Relaxed structures: HfTiAsP

In HfTiAsP, one As atom in 8 was replaced by Ge, Sb or Pb. All runs used one cell of 32 atoms, in which the atoms and the lattice relaxed.

HfTiAsP (P-3m1), relaxed in r2SCAN:
{"group": "P-3m1", "cell": {"a": 3.64, "c": 12.206}, "sites": [["As", "2d", "1/3", "2/3", 0.2617], ["Hf", "2d", "1/3", "2/3", 0.8815], ["P", "1a", 0, 0, 0], ["P", "1b", 0, 0, 0.5], ["Ti", "2d", "1/3", "2/3", 0.6051]]}

HfTiAsP (P-3m1), relaxed in r2SCAN+rVV10:
{"group": "P-3m1", "cell": {"a": 3.629, "c": 12.179}, "sites": [["As", "2d", "1/3", "2/3", 0.7382], ["Hf", "2d", "1/3", "2/3", 0.1185], ["P", "1a", 0, 0, 0], ["P", "1b", 0, 0, 0.5], ["Ti", "2d", "1/3", "2/3", 0.3948]]}

HfTiAsP (P-3m1), relaxed in HSE06:
{"group": "P-3m1", "cell": {"a": 3.62, "c": 12.192}, "sites": [["As", "2d", "1/3", "2/3", 0.7362], ["Hf", "2d", "1/3", "2/3", 0.119], ["P", "1a", 0, 0, 0], ["P", "1b", 0, 0, 0.5], ["Ti", "2d", "1/3", "2/3", 0.3961]]}

HfTiAsP (P-3m1), relaxed in HISS:
{"group": "P-3m1", "cell": {"a": 3.609, "c": 12.144}, "sites": [["As", "2d", "1/3", "2/3", 0.736], ["Hf", "2d", "1/3", "2/3", 0.1191], ["P", "1a", 0, 0, 0], ["P", "1b", 0, 0, 0.5], ["Ti", "2d", "1/3", "2/3", 0.3962]]}

Ge substituting for As in HfTiAsP (P-3m1), 1 in 8, relaxed in r2SCAN:
{"group": "P3m1", "cell": {"a": 7.279, "c": 12.226}, "sites": [["As", "1c", "2/3", "1/3", 0.2617], ["As", "3d", 0.1667, 0.3335, 0.262], ["As", "3d", 0.5002, 0.0004, 0.7381], ["Ge", "1a", 0, 0, 0.7364], ["Hf", "1a", 0, 0, 0.1193], ["Hf", "1c", "2/3", "1/3", 0.8814], ["Hf", "3d", 0, 0.5, 0.1191], ["Hf", "3d", 0.1666, 0.3331, 0.881], ["P", "1b", "1/3", "2/3", 0.4993], ["P", "1b", "1/3", "2/3", 0.9995], ["P", "3d", 0.3327, 0.1664, 0.5006], ["P", "3d", 0.3331, 0.1665, 0], ["Ti", "1a", 0, 0, 0.3945], ["Ti", "1c", "2/3", "1/3", 0.605], ["Ti", "3d", 0.1673, 0.3346, 0.6057], ["Ti", "3d", 0.5007, 0.0013, 0.3945]]}

Ge substituting for As in HfTiAsP (P-3m1), 1 in 8, relaxed in PBEsol:
{"group": "P3m1", "cell": {"a": 7.197, "c": 12.166}, "sites": [["As", "1c", "2/3", "1/3", 0.2629], ["As", "3d", 0.1667, 0.3335, 0.2633], ["As", "3d", 0.5002, 0.0004, 0.7369], ["Ge", "1a", 0, 0, 0.7353], ["Hf", "1a", 0, 0, 0.1193], ["Hf", "1c", "2/3", "1/3", 0.8814], ["Hf", "3d", 0, 0.5, 0.1191], ["Hf", "3d", 0.1668, 0.3336, 0.8812], ["P", "1b", "1/3", "2/3", 0.4988], ["P", "1b", "1/3", "2/3", 0.9996], ["P", "3d", 0.3326, 0.1663, 0.5008], ["P", "3d", 0.333, 0.1665, 0], ["Ti", "1a", 0, 0, 0.3951], ["Ti", "1c", "2/3", "1/3", 0.6045], ["Ti", "3d", 0.1679, 0.3358, 0.6048], ["Ti", "3d", 0.5008, 0.0017, 0.395]]}

Ge substituting for As in HfTiAsP (P-3m1), 1 in 8, relaxed in r2SCAN+rVV10:
{"group": "P3m1", "cell": {"a": 7.257, "c": 12.197}, "sites": [["As", "1c", "2/3", "1/3", 0.2618], ["As", "3d", 0.1667, 0.3335, 0.2621], ["As", "3d", 0.5002, 0.0004, 0.738], ["Ge", "1a", 0, 0, 0.7364], ["Hf", "1a", 0, 0, 0.1193], ["Hf", "1c", "2/3", "1/3", 0.8814], ["Hf", "3d", 0, 0.5, 0.1191], ["Hf", "3d", 0.1666, 0.3331, 0.881], ["P", "1b", "1/3", "2/3", 0.4992], ["P", "1b", "1/3", "2/3", 0.9995], ["P", "3d", 0.3327, 0.1664, 0.5006], ["P", "3d", 0.3331, 0.1665, 0], ["Ti", "1a", 0, 0, 0.3944], ["Ti", "1c", "2/3", "1/3", 0.6051], ["Ti", "3d", 0.1674, 0.3347, 0.6058], ["Ti", "3d", 0.5007, 0.0014, 0.3944]]}

Ge substituting for As in HfTiAsP (P-3m1), 1 in 8, relaxed in HSE06:
{"group": "P3m1", "cell": {"a": 7.24, "c": 12.212}, "sites": [["As", "1c", "2/3", "1/3", 0.2637], ["As", "3d", 0.1668, 0.3335, 0.2641], ["As", "3d", 0.5002, 0.0005, 0.7361], ["Ge", "1a", 0, 0, 0.7342], ["Hf", "1a", 0, 0, 0.1198], ["Hf", "1c", "2/3", "1/3", 0.881], ["Hf", "3d", 0.0001, 0.5001, 0.1195], ["Hf", "3d", 0.1666, 0.3332, 0.8806], ["P", "1b", "1/3", "2/3", 0.499], ["P", "1b", "1/3", "2/3", 0.9996], ["P", "3d", 0.3326, 0.1663, 0.5008], ["P", "3d", 0.3331, 0.1665, 0.0001], ["Ti", "1a", 0, 0, 0.3954], ["Ti", "1c", "2/3", "1/3", 0.6038], ["Ti", "3d", 0.1678, 0.3355, 0.6046], ["Ti", "3d", 0.5009, 0.0018, 0.3955]]}

Ge substituting for As in HfTiAsP (P-3m1), 1 in 8, relaxed in HISS:
{"group": "P3m1", "cell": {"a": 7.217, "c": 12.168}, "sites": [["As", "1c", "2/3", "1/3", 0.2639], ["As", "3d", 0.1668, 0.3335, 0.2643], ["As", "3d", 0.5003, 0.0006, 0.7359], ["Ge", "1a", 0, 0, 0.7338], ["Hf", "1a", 0, 0, 0.1199], ["Hf", "1c", "2/3", "1/3", 0.8809], ["Hf", "3d", 0.0002, 0.5001, 0.1196], ["Hf", "3d", 0.1665, 0.333, 0.8805], ["P", "1b", "1/3", "2/3", 0.4991], ["P", "1b", "1/3", "2/3", 0.9994], ["P", "3d", 0.3326, 0.1663, 0.5007], ["P", "3d", 0.3331, 0.1665, 0.0001], ["Ti", "1a", 0, 0, 0.3953], ["Ti", "1c", "2/3", "1/3", 0.6038], ["Ti", "3d", 0.1676, 0.3353, 0.6048], ["Ti", "3d", 0.501, 0.0019, 0.3954]]}

Sb substituting for As in HfTiAsP (P-3m1), 1 in 8, relaxed in r2SCAN:
{"group": "P3m1", "cell": {"a": 7.31, "c": 12.262}, "sites": [["As", "1c", "2/3", "1/3", 0.2614], ["As", "3d", 0.0017, 0.5008, 0.7389], ["As", "3d", 0.1662, 0.3325, 0.2617], ["Hf", "1a", 0, 0, 0.1189], ["Hf", "1c", "2/3", "1/3", 0.8818], ["Hf", "3d", 0.1713, 0.3426, 0.886], ["Hf", "3d", 0.5007, 0.0015, 0.1197], ["P", "1b", "1/3", "2/3", 0.0058], ["P", "1b", "1/3", "2/3", 0.491], ["P", "3d", 0.3325, 0.1663, 0.5007], ["P", "3d", 0.3336, 0.1668, 0.0007], ["Sb", "1a", 0, 0, 0.7346], ["Ti", "1a", 0, 0, 0.3942], ["Ti", "1c", "2/3", "1/3", 0.6047], ["Ti", "3d", 0.1756, 0.3511, 0.601], ["Ti", "3d", 0.5018, 0.0036, 0.3938]]}

Sb substituting for As in HfTiAsP (P-3m1), 1 in 8, relaxed in PBEsol:
{"group": "P3m1", "cell": {"a": 7.225, "c": 12.203}, "sites": [["As", "1c", "2/3", "1/3", 0.2624], ["As", "3d", 0.0015, 0.5008, 0.7378], ["As", "3d", 0.1663, 0.3326, 0.263], ["Hf", "1a", 0, 0, 0.1188], ["Hf", "1c", "2/3", "1/3", 0.8819], ["Hf", "3d", 0.1711, 0.3422, 0.886], ["Hf", "3d", 0.5008, 0.0016, 0.1197], ["P", "1b", "1/3", "2/3", 0.0059], ["P", "1b", "1/3", "2/3", 0.4894], ["P", "3d", 0.332, 0.166, 0.5012], ["P", "3d", 0.3335, 0.1668, 0.0007], ["Sb", "1a", 0, 0, 0.7331], ["Ti", "1a", 0, 0, 0.3949], ["Ti", "1c", "2/3", "1/3", 0.6044], ["Ti", "3d", 0.1763, 0.3526, 0.6004], ["Ti", "3d", 0.5027, 0.0054, 0.3942]]}

Sb substituting for As in HfTiAsP (P-3m1), 1 in 8, relaxed in r2SCAN+rVV10:
{"group": "P3m1", "cell": {"a": 7.287, "c": 12.236}, "sites": [["As", "1c", "2/3", "1/3", 0.2615], ["As", "3d", 0.0016, 0.5008, 0.7388], ["As", "3d", 0.1662, 0.3325, 0.2618], ["Hf", "1a", 0, 0, 0.1189], ["Hf", "1c", "2/3", "1/3", 0.8818], ["Hf", "3d", 0.1713, 0.3426, 0.886], ["Hf", "3d", 0.5008, 0.0015, 0.1197], ["P", "1b", "1/3", "2/3", 0.0058], ["P", "1b", "1/3", "2/3", 0.4909], ["P", "3d", 0.3325, 0.1662, 0.5007], ["P", "3d", 0.3335, 0.1668, 0.0006], ["Sb", "1a", 0, 0, 0.7346], ["Ti", "1a", 0, 0, 0.3941], ["Ti", "1c", "2/3", "1/3", 0.6048], ["Ti", "3d", 0.1755, 0.3511, 0.6011], ["Ti", "3d", 0.5019, 0.0038, 0.3937]]}

Sb substituting for As in HfTiAsP (P-3m1), 1 in 8, relaxed in HSE06:
{"group": "P3m1", "cell": {"a": 7.268, "c": 12.247}, "sites": [["As", "1c", "2/3", "1/3", 0.2633], ["As", "3d", 0.0016, 0.5008, 0.7369], ["As", "3d", 0.1662, 0.3324, 0.2638], ["Hf", "1a", 0, 0, 0.1193], ["Hf", "1c", "2/3", "1/3", 0.8813], ["Hf", "3d", 0.171, 0.3419, 0.8854], ["Hf", "3d", 0.5007, 0.0014, 0.1202], ["P", "1b", "1/3", "2/3", 0.0056], ["P", "1b", "1/3", "2/3", 0.4905], ["P", "3d", 0.3323, 0.1661, 0.5009], ["P", "3d", 0.3336, 0.1668, 0.0007], ["Sb", "1a", 0, 0, 0.7325], ["Ti", "1a", 0, 0, 0.3954], ["Ti", "1c", "2/3", "1/3", 0.6035], ["Ti", "3d", 0.1759, 0.3518, 0.5999], ["Ti", "3d", 0.502, 0.004, 0.395]]}

Sb substituting for As in HfTiAsP (P-3m1), 1 in 8, relaxed in HISS:
{"group": "P3m1", "cell": {"a": 7.248, "c": 12.198}, "sites": [["As", "1c", "2/3", "1/3", 0.2636], ["As", "3d", 0.0017, 0.5008, 0.7366], ["As", "3d", 0.1662, 0.3324, 0.264], ["Hf", "1a", 0, 0, 0.1195], ["Hf", "1c", "2/3", "1/3", 0.8812], ["Hf", "3d", 0.171, 0.3419, 0.8853], ["Hf", "3d", 0.5007, 0.0014, 0.1203], ["P", "1b", "1/3", "2/3", 0.0056], ["P", "1b", "1/3", "2/3", 0.4908], ["P", "3d", 0.3323, 0.1661, 0.5008], ["P", "3d", 0.3337, 0.1668, 0.0007], ["Sb", "1a", 0, 0, 0.7323], ["Ti", "1a", 0, 0, 0.3953], ["Ti", "1c", "2/3", "1/3", 0.6034], ["Ti", "3d", 0.1759, 0.3517, 0.5999], ["Ti", "3d", 0.5019, 0.0037, 0.3951]]}

Pb substituting for As in HfTiAsP (P-3m1), 1 in 8, relaxed in r2SCAN:
{"group": "P3m1", "cell": {"a": 7.313, "c": 12.294}, "sites": [["As", "1c", "2/3", "1/3", 0.2615], ["As", "3d", 0.0019, 0.501, 0.7388], ["As", "3d", 0.1662, 0.3324, 0.2618], ["Hf", "1a", 0, 0, 0.1196], ["Hf", "1c", "2/3", "1/3", 0.8814], ["Hf", "3d", 0.1729, 0.3457, 0.8871], ["Hf", "3d", 0.501, 0.0021, 0.1205], ["P", "1b", "1/3", "2/3", 0.0071], ["P", "1b", "1/3", "2/3", 0.4893], ["P", "3d", 0.332, 0.166, 0.5013], ["P", "3d", 0.3332, 0.1666, 0.0006], ["Pb", "1a", 0, 0, 0.7333], ["Ti", "1a", 0, 0, 0.3937], ["Ti", "1c", "2/3", "1/3", 0.6046], ["Ti", "3d", 0.1774, 0.3547, 0.6], ["Ti", "3d", 0.5026, 0.0052, 0.393]]}

Pb substituting for As in HfTiAsP (P-3m1), 1 in 8, relaxed in PBEsol:
{"group": "P3m1", "cell": {"a": 7.231, "c": 12.233}, "sites": [["As", "1c", "2/3", "1/3", 0.2624], ["As", "3d", 0.0018, 0.5009, 0.7376], ["As", "3d", 0.1662, 0.3325, 0.2632], ["Hf", "1a", 0, 0, 0.1196], ["Hf", "1c", "2/3", "1/3", 0.8815], ["Hf", "3d", 0.1728, 0.3457, 0.8872], ["Hf", "3d", 0.5012, 0.0024, 0.1206], ["P", "1b", "1/3", "2/3", 0.0075], ["P", "1b", "1/3", "2/3", 0.4872], ["P", "3d", 0.3314, 0.1657, 0.5019], ["P", "3d", 0.3332, 0.1666, 0.0006], ["Pb", "1a", 0, 0, 0.732], ["Ti", "1a", 0, 0, 0.3945], ["Ti", "1c", "2/3", "1/3", 0.6042], ["Ti", "3d", 0.1784, 0.3567, 0.599], ["Ti", "3d", 0.5036, 0.0073, 0.3935]]}

Pb substituting for As in HfTiAsP (P-3m1), 1 in 8, relaxed in r2SCAN+rVV10:
{"group": "P3m1", "cell": {"a": 7.29, "c": 12.265}, "sites": [["As", "1c", "2/3", "1/3", 0.2616], ["As", "3d", 0.0019, 0.5009, 0.7387], ["As", "3d", 0.1662, 0.3324, 0.2619], ["Hf", "1a", 0, 0, 0.1196], ["Hf", "1c", "2/3", "1/3", 0.8814], ["Hf", "3d", 0.1728, 0.3456, 0.887], ["Hf", "3d", 0.5011, 0.0021, 0.1205], ["P", "1b", "1/3", "2/3", 0.0071], ["P", "1b", "1/3", "2/3", 0.4893], ["P", "3d", 0.3319, 0.1659, 0.5014], ["P", "3d", 0.3332, 0.1666, 0.0005], ["Pb", "1a", 0, 0, 0.7334], ["Ti", "1a", 0, 0, 0.3937], ["Ti", "1c", "2/3", "1/3", 0.6047], ["Ti", "3d", 0.1773, 0.3546, 0.6002], ["Ti", "3d", 0.5027, 0.0053, 0.393]]}

Pb substituting for As in HfTiAsP (P-3m1), 1 in 8, relaxed in HSE06:
{"group": "P3m1", "cell": {"a": 7.274, "c": 12.277}, "sites": [["As", "1c", "2/3", "1/3", 0.2634], ["As", "3d", 0.0019, 0.5009, 0.7367], ["As", "3d", 0.1662, 0.3324, 0.264], ["Hf", "1a", 0, 0, 0.12], ["Hf", "1c", "2/3", "1/3", 0.881], ["Hf", "3d", 0.1725, 0.345, 0.8865], ["Hf", "3d", 0.501, 0.002, 0.1209], ["P", "1b", "1/3", "2/3", 0.007], ["P", "1b", "1/3", "2/3", 0.4888], ["P", "3d", 0.3317, 0.1658, 0.5016], ["P", "3d", 0.3333, 0.1667, 0.0006], ["Pb", "1a", 0, 0, 0.7313], ["Ti", "1a", 0, 0, 0.3947], ["Ti", "1c", "2/3", "1/3", 0.6034], ["Ti", "3d", 0.1778, 0.3556, 0.599], ["Ti", "3d", 0.5029, 0.0057, 0.3941]]}

Pb substituting for As in HfTiAsP (P-3m1), 1 in 8, relaxed in HISS:
{"group": "P3m1", "cell": {"a": 7.251, "c": 12.232}, "sites": [["As", "1c", "2/3", "1/3", 0.2636], ["As", "3d", 0.0018, 0.5009, 0.7365], ["As", "3d", 0.1662, 0.3325, 0.2642], ["Hf", "1a", 0, 0, 0.1201], ["Hf", "1c", "2/3", "1/3", 0.8809], ["Hf", "3d", 0.1724, 0.3449, 0.8864], ["Hf", "3d", 0.5009, 0.0019, 0.121], ["P", "1b", "1/3", "2/3", 0.0069], ["P", "1b", "1/3", "2/3", 0.4894], ["P", "3d", 0.3318, 0.1659, 0.5014], ["P", "3d", 0.3334, 0.1667, 0.0007], ["Pb", "1a", 0, 0, 0.7311], ["Ti", "1a", 0, 0, 0.3945], ["Ti", "1c", "2/3", "1/3", 0.6033], ["Ti", "3d", 0.1776, 0.3552, 0.5991], ["Ti", "3d", 0.5028, 0.0055, 0.3941]]}
